Relaxed structures: SrCaF4

In SrCaF4, every Ca atom was replaced by Mg, Cd or Ba. Each began in the structure of SrCaF4, and the atoms and the lattice relaxed within its symmetry.

SrCdF4 (P4/mmm), unstable to distortion according to a learned potential, relaxed in PBE (VASP):
{"group": "P4/mmm", "cell": {"a": 4.01, "c": 5.694}, "sites": [["Cd", "1d", 0.5, 0.5, 0.5], ["F", "4i", 0, 0.5, 0.2621], ["Sr", "1a", 0, 0, 0]]}
